Relaxed structures: GaScAl2N4

In GaScAl2N4, every Al atom was replaced by B or In. Each began in the structure of GaScAl2N4, and the atoms and the lattice relaxed within its symmetry.

GaScAl2N4 (I-4m2), relaxed in vdW-DF3-opt1 (Quantum ESPRESSO):
{"group": "I-4m2", "cell": {"a": 4.269, "c": 8.335}, "sites": [["Al", "2b", 0, 0, 0.5], ["Al", "2c", 0, 0.5, 0.25], ["Ga", "2d", 0, 0.5, 0.75], ["N", "4e", 0, 0, 0.2629], ["N", "4f", 0, 0.5, 0.0075], ["Sc", "2a", 0, 0, 0]]}

GaScAl2N4 (I-4m2), relaxed in LDA (GPAW):
{"group": "I-4m2", "cell": {"a": 4.224, "c": 8.248}, "sites": [["Al", "2b", 0, 0, 0.5], ["Al", "2c", 0, 0.5, 0.25], ["Ga", "2d", 0, 0.5, 0.75], ["N", "4e", 0, 0, 0.2628], ["N", "4f", 0, 0.5, 0.0082], ["Sc", "2a", 0, 0, 0]]}

GaScAl2N4 (I-4m2), relaxed in TPSS (VASP):
{"group": "I-4m2", "cell": {"a": 4.292, "c": 8.339}, "sites": [["Al", "2b", 0, 0, 0.5], ["Al", "2c", 0, 0.5, 0.25], ["Ga", "2d", 0, 0.5, 0.75], ["N", "4e", 0, 0, 0.2641], ["N", "4f", 0, 0.5, 0.0084], ["Sc", "2a", 0, 0, 0]]}

GaScAl2N4 (I-4m2), relaxed in r2SCANh (VASP):
{"group": "I-4m2", "cell": {"a": 4.259, "c": 8.283}, "sites": [["Al", "2b", 0, 0, 0.5], ["Al", "2c", 0, 0.5, 0.25], ["Ga", "2d", 0, 0.5, 0.75], ["N", "4e", 0, 0, 0.264], ["N", "4f", 0, 0.5, 0.0077], ["Sc", "2a", 0, 0, 0]]}

GaScAl2N4 (I-4m2), relaxed in optB88-vdW (SIESTA):
{"group": "I-4m2", "cell": {"a": 4.31, "c": 8.415}, "sites": [["Al", "2b", 0, 0, 0.5], ["Al", "2c", 0, 0.5, 0.25], ["Ga", "2d", 0, 0.5, 0.75], ["N", "4e", 0, 0, 0.2633], ["N", "4f", 0, 0.5, 0.0088], ["Sc", "2a", 0, 0, 0]]}

GaScB2N4 (I-4m2), unstable to distortion according to a learned potential, relaxed in PBEsol (VASP):
{"group": "I-4m2", "cell": {"a": 4.82, "c": 6.635}, "sites": [["B", "2b", 0, 0, 0.5], ["B", "2c", 0, 0.5, 0.25], ["Ga", "2d", 0, 0.5, 0.75], ["N", "4e", 0, 0, 0.2946], ["N", "4f", 0, 0.5, 0.0379], ["Sc", "2a", 0, 0, 0]]}

GaScB2N4 (I-4m2), unstable to distortion according to a learned potential, relaxed in r2SCAN (VASP):
{"group": "I-4m2", "cell": {"a": 5.043, "c": 6.538}, "sites": [["B", "2b", 0, 0, 0.5], ["B", "2c", 0, 0.5, 0.25], ["Ga", "2d", 0, 0.5, 0.75], ["N", "4e", 0, 0, 0.2966], ["N", "4f", 0, 0.5, 0.0387], ["Sc", "2a", 0, 0, 0]]}

GaScB2N4 (I-4m2), unstable to distortion according to a learned potential, relaxed in vdW-DF3-opt1 (Quantum ESPRESSO):
{"group": "I-4m2", "cell": {"a": 4.874, "c": 6.618}, "sites": [["B", "2b", 0, 0, 0.5], ["B", "2c", 0, 0.5, 0.25], ["Ga", "2d", 0, 0.5, 0.75], ["N", "4e", 0, 0, 0.2949], ["N", "4f", 0, 0.5, 0.0382], ["Sc", "2a", 0, 0, 0]]}

GaScB2N4 (I-4m2), unstable to distortion according to a learned potential, relaxed in LDA (GPAW) (doubtful: it relaxed to a cell whose proportions differ from the given one's by over 8%):
{"group": "I-4m2", "cell": {"a": 4.609, "c": 6.717}, "sites": [["B", "2b", 0, 0, 0.5], ["B", "2c", 0, 0.5, 0.25], ["Ga", "2d", 0, 0.5, 0.75], ["N", "4e", 0, 0, 0.2932], ["N", "4f", 0, 0.5, 0.0393], ["Sc", "2a", 0, 0, 0]]}

GaScB2N4 (I-4m2), unstable to distortion according to a learned potential, relaxed in TPSS (VASP):
{"group": "I-4m2", "cell": {"a": 4.959, "c": 6.616}, "sites": [["B", "2b", 0, 0, 0.5], ["B", "2c", 0, 0.5, 0.25], ["Ga", "2d", 0, 0.5, 0.75], ["N", "4e", 0, 0, 0.2963], ["N", "4f", 0, 0.5, 0.039], ["Sc", "2a", 0, 0, 0]]}

GaScB2N4 (I-4m2), unstable to distortion according to a learned potential, relaxed in r2SCANh (VASP):
{"group": "I-4m2", "cell": {"a": 5.037, "c": 6.52}, "sites": [["B", "2b", 0, 0, 0.5], ["B", "2c", 0, 0.5, 0.25], ["Ga", "2d", 0, 0.5, 0.75], ["N", "4e", 0, 0, 0.2965], ["N", "4f", 0, 0.5, 0.0385], ["Sc", "2a", 0, 0, 0]]}

GaScB2N4 (I-4m2), unstable to distortion according to a learned potential, relaxed in optB88-vdW (SIESTA):
{"group": "I-4m2", "cell": {"a": 4.966, "c": 6.668}, "sites": [["B", "2b", 0, 0, 0.5], ["B", "2c", 0, 0.5, 0.25], ["Ga", "2d", 0, 0.5, 0.75], ["N", "4e", 0, 0, 0.2945], ["N", "4f", 0, 0.5, 0.0388], ["Sc", "2a", 0, 0, 0]]}

GaScIn2N4 (I-4m2), unstable to distortion according to a learned potential, relaxed in HSE06 (VASP):
{"group": "I-4m2", "cell": {"a": 4.55, "c": 8.911}, "sites": [["Ga", "2d", 0, 0.5, 0.75], ["In", "2b", 0, 0, 0.5], ["In", "2c", 0, 0.5, 0.25], ["N", "4e", 0, 0, 0.2471], ["N", "4f", 0, 0.5, 0.5166], ["Sc", "2a", 0, 0, 0]]}

GaScIn2N4 (I-4m2), unstable to distortion according to a learned potential, relaxed in PBEsol (VASP):
{"group": "I-4m2", "cell": {"a": 4.555, "c": 8.905}, "sites": [["Ga", "2d", 0, 0.5, 0.75], ["In", "2b", 0, 0, 0.5], ["In", "2c", 0, 0.5, 0.25], ["N", "4e", 0, 0, 0.2469], ["N", "4f", 0, 0.5, 0.5169], ["Sc", "2a", 0, 0, 0]]}

GaScIn2N4 (I-4m2), unstable to distortion according to a learned potential, relaxed in vdW-DF3-opt1 (Quantum ESPRESSO):
{"group": "I-4m2", "cell": {"a": 4.562, "c": 8.918}, "sites": [["Ga", "2d", 0, 0.5, 0.75], ["In", "2b", 0, 0, 0.5], ["In", "2c", 0, 0.5, 0.25], ["N", "4e", 0, 0, 0.2467], ["N", "4f", 0, 0.5, 0.5168], ["Sc", "2a", 0, 0, 0]]}
